Relaxed structures: Ga3Al3P5As

One point defect at a time was put into Ga3Al3P5As: P vacancy (site 3 of 5); P vacancy (site 5 of 5); Ga vacancy (site 3 of 3). The perfect cell has 36 atoms. Its lattice was held, and the atoms relaxed.

Ga3Al3P5As (P3m1), relaxed in PBEsol (VASP):
{"group": "P3m1", "cell": {"a": 3.87, "c": 19.132}, "sites": [["Al", "1a", 0, 0, 0.1692], ["Al", "1b", "1/3", "2/3", 0.004], ["Al", "1b", "1/3", "2/3", 0.6639], ["As", "1a", 0, 0, 0.9571], ["Ga", "1a", 0, 0, 0.4991], ["Ga", "1a", 0, 0, 0.8291], ["Ga", "1b", "1/3", "2/3", 0.3347], ["P", "1a", 0, 0, 0.2935], ["P", "1a", 0, 0, 0.6229], ["P", "1b", "1/3", "2/3", 0.128], ["P", "1b", "1/3", "2/3", 0.4583], ["P", "1b", "1/3", "2/3", 0.7882]]}

A neutral P vacancy (site 3 of 5) in Ga3Al3P5As (P3m1), 36-atom cell, spin-polarized, relaxed in PBEsol (VASP):
{"group": "P31m", "cell": {"a": 6.703, "c": 19.132}, "sites": [["Al", "1a", 0, 0, 0.8315], ["Al", "2b", "1/3", "2/3", 0.8288], ["Al", "3c", 0, 0.6633, 0.9972], ["Al", "3c", 0, 0.6901, 0.3416], ["As", "1a", 0, 0, 0.0418], ["As", "2b", "1/3", "2/3", 0.0469], ["Ga", "1a", 0, 0, 0.1695], ["Ga", "1a", 0, 0, 0.484], ["Ga", "2b", "1/3", "2/3", 0.1766], ["Ga", "2b", "1/3", "2/3", 0.5002], ["Ga", "3c", 0, 0.6705, 0.6622], ["P", "1a", 0, 0, 0.7065], ["P", "2b", "1/3", "2/3", 0.3769], ["P", "2b", "1/3", "2/3", 0.7033], ["P", "3c", 0, 0.6645, 0.8721], ["P", "3c", 0, 0.6731, 0.5373], ["P", "3c", 0, 0.6733, 0.2163]]}

A neutral P vacancy (site 5 of 5) in Ga3Al3P5As (P3m1), 36-atom cell, spin-polarized, relaxed in PBEsol (VASP):
{"group": "P31m", "cell": {"a": 6.703, "c": 19.132}, "sites": [["Al", "1a", 0, 0, 0.3185], ["Al", "1a", 0, 0, 0.9944], ["Al", "2b", "1/3", "2/3", 0.0023], ["Al", "2b", "1/3", "2/3", 0.3351], ["Al", "3c", 0, 0.3368, 0.8319], ["As", "3c", 0, 0.3257, 0.0481], ["Ga", "1a", 0, 0, 0.6661], ["Ga", "2b", "1/3", "2/3", 0.6628], ["Ga", "3c", 0, 0.3093, 0.178], ["Ga", "3c", 0, 0.3283, 0.4971], ["P", "1a", 0, 0, 0.5417], ["P", "1a", 0, 0, 0.8706], ["P", "2b", "1/3", "2/3", 0.212], ["P", "2b", "1/3", "2/3", 0.5378], ["P", "2b", "1/3", "2/3", 0.8762], ["P", "3c", 0, 0.3245, 0.3721], ["P", "3c", 0, 0.3357, 0.7062]]}

A neutral Ga vacancy (site 3 of 3) in Ga3Al3P5As (P3m1), 36-atom cell, spin-polarized, relaxed in PBEsol (VASP):
{"group": "P31m", "cell": {"a": 6.703, "c": 19.132}, "sites": [["Al", "1a", 0, 0, 0.8301], ["Al", "2b", "1/3", "2/3", 0.8339], ["Al", "3c", 0, 0.6702, 0.3306], ["Al", "3c", 0, 0.6851, 0.9999], ["As", "1a", 0, 0, 0.0664], ["As", "2b", "1/3", "2/3", 0.0436], ["Ga", "1a", 0, 0, 0.4997], ["Ga", "2b", "1/3", "2/3", 0.1731], ["Ga", "2b", "1/3", "2/3", 0.4976], ["Ga", "3c", 0, 0.6648, 0.665], ["P", "1a", 0, 0, 0.3763], ["P", "1a", 0, 0, 0.7053], ["P", "2b", "1/3", "2/3", 0.3729], ["P", "2b", "1/3", "2/3", 0.708], ["P", "3c", 0, 0.6652, 0.5405], ["P", "3c", 0, 0.6704, 0.8744], ["P", "3c", 0, 0.6891, 0.2061]]}
